Relaxed structures: Ba4Al2TaNbO12

In Ba4Al2TaNbO12, every Ba atom was replaced by Ca, Sr or Pb. Each began in the structure of Ba4Al2TaNbO12, and the atoms and the lattice relaxed within its symmetry.

Pb4Al2TaNbO12 (I4/mmm), held on the lattice of Ba4Al2TaNbO12, relaxed in PBE:
{"group": "I4/mmm", "cell": {"a": 5.704, "c": 16.158}, "sites": [["Al", "4e", 0, 0, 0.2502], ["Nb", "2a", 0, 0, 0], ["O", "4e", 0, 0, 0.1253], ["O", "4e", 0, 0, 0.3746], ["O", "8f", 0.25, 0.25, 0.25], ["O", "8h", 0.2498, 0.2498, 0.5], ["Pb", "8g", 0, 0.5, 0.1424], ["Ta", "2b", 0, 0, 0.5]]}
